Tetragonal KNi4Pb2 from first principles

The starting structure is that of KAu4Sn2 (I-4c2), with Au replaced by Ni, and Sn replaced by Pb.

Method
VASP relaxed the atoms and the lattice in PBE, with PBE PAW potentials (K_sv, Ni_pv, Pb_d), a 520 eV cutoff, Gaussian smearing of 0.1 eV and 5×5×5 k-points along the computed cell's own vectors. The spins are collinear and spin–orbit coupling is left out, so no moment has an orbital part. An atom's moment is the part within a sphere round it, so the atoms' moments needn't add up to the cell's.

Computing times, on virtual CPUs of a shared Intel Xeon server
Method | k-points | Work | Runs | Total CPU time
PBE (VASP) | 5×5×5 | 1 cell of 14 atoms, relaxed | 5 | 9.4 h
A total includes any relaxation, mostly from another method's geometry, and further runs for band edges, spin states, other properties or references, whose cells and meshes can differ.

The PBE formation energy is against the pure elements, each relaxed by the same method, and has no fitted corrections. In a test on known compounds, such values lay typically 0.05 eV per atom from measured enthalpies, and over 0.18 in one case of ten.

Structure
The crystal is tetragonal, I4/mcm (No. 140), with a = 8.255 Å, c = 7.796 Å. These and the sites are of the conventional cell, and the computed one has 14 atoms.

Element | Site | Position | Spin moment in PBE (μB)
K | 4a | 0, 0, 1/4 | 0.00
Ni | 16l | 0.1172, 0.3828, 0.1550 | 0.00
Pb | 8h | 0.3231, 0.1769, 0 | 0.00

Results
Net spin moment of the 14-atom cell: PBE gives 0.00 μB
Formation energy: PBE gives 0.137 eV/atom
Volume: PBE gives 18.97 Å³ per atom

In PBE the state given has no atom with a moment of 0.1 μB or more, and no gap or one of under 0.1 eV. Its spins started with sizes of 1.5 μB on Ni. The crystal was first relaxed from a start with parallel spins, and two other patterns of signs were then tried at that geometry. Both ended with much the same moments as the first. An order that wasn't tried may lie lower. The relaxation kept the symmetry of the atoms and their starting spins. Any distortions of under 0.02 Å were then averaged out. The crystal started in the space group I-4c2 and ended in I4/mcm.

As the formation energy is positive, the crystal is unstable against its elements in this method.